Computed properties of In2SeS (P-3m1)

This crystal was built from Ga2SeS (P-3m1; itself made from GaSe by substitution) by replacing Ga by In.

PBE+D3(BJ): plane-wave DFT (VASP), gave the structure
G0W0@PBE: many-body GW (VASP), at the PBE+D3(BJ) geometry
MACE-MPA-0+D3(BJ): machine-learned potential, relaxed for itself

Computing times, on virtual CPUs of a shared server
Method | k-points | One run
PBE+D3(BJ) (VASP) | 7×7×2 | not given
r2SCAN+D3(BJ) (GPAW) | 7×7×2 | 4.3 min on 2 CPUs
HSE06@PBE (GPAW) | 4×4×1 | 59 s on 2 CPUs
G0W0@PBE (VASP) | 3×3×1 | not given
MACE-MPA-0+D3(BJ) | n/a | under 1 s on 1 CPU
One run is the wall time to compute the 8-atom cell from scratch, at fixed geometry with those k-points, plus any analysis of its bands, orbitals and charges, which differs between methods.

The G0W0@PBE gap is rough, as its k-mesh is coarse. The formation energy's elemental references include the S8 molecule.

data_In2SeS
_symmetry_space_group_name_H-M 'P-3m1'
_symmetry_Int_Tables_number 164
_cell_length_a 3.957
_cell_length_b 3.957
_cell_length_c 16.455
_cell_angle_alpha 90
_cell_angle_beta 90
_cell_angle_gamma 120
loop_
_atom_site_label
_atom_site_fract_x
_atom_site_fract_y
_atom_site_fract_z
S1 0.6667 0.3333 0.4118
In1 0.3333 0.6667 0.1729
In2 0.3333 0.6667 0.3427
Se1 0.6667 0.3333 0.092

Property | Method and value
Band gap (eV) | PBE+D3(BJ) gives 0.56, G0W0@PBE gives 1.16
Formation energy (eV/atom) | PBE+D3(BJ) gives −0.525, MACE-MPA-0+D3(BJ) gives −0.550
Volume per atom (Å³) | PBE+D3(BJ) gives 27.89, MACE-MPA-0+D3(BJ) gives 28.80
Bulk modulus (GPa) | PBE+D3(BJ) gives 28, MACE-MPA-0+D3(BJ) gives 33
Harmonic-mean electron mass (m_e) | PBE+D3(BJ) gives 0.102
Harmonic-mean hole mass (m_e) | PBE+D3(BJ) gives 0.19

In PBE+D3(BJ) the gap is direct; the valence edge is mainly S p and Se p.

At 0 K, PBE+D3(BJ) finds no imaginary vibration at the zone centre.